Relaxed structures: LaMn7O12

In LaMn7O12, every Mn atom was replaced by Ti, Cr or Fe. Each began in the structure of LaMn7O12, and the atoms and the lattice relaxed within its symmetry.

LaMn7O12 (Im-3), spin-polarized, relaxed in PBEsol (VASP):
{"group": "Im-3", "cell": {"a": 7.403}, "sites": [["La", "2a", 0, 0, 0], ["Mn", "6b", 0, 0, 0.5], ["Mn", "8c", 0.25, 0.25, 0.25], ["O", "24g", 0, 0.1767, 0.3081]]}

LaTi7O12 (Im-3), held on the lattice of LaMn7O12, spin-polarized, relaxed in PBEsol (VASP):
{"group": "Im-3", "cell": {"a": 7.403}, "sites": [["La", "2a", 0, 0, 0], ["O", "24g", 0, 0.1826, 0.303], ["Ti", "6b", 0, 0, 0.5], ["Ti", "8c", 0.25, 0.25, 0.25]]}
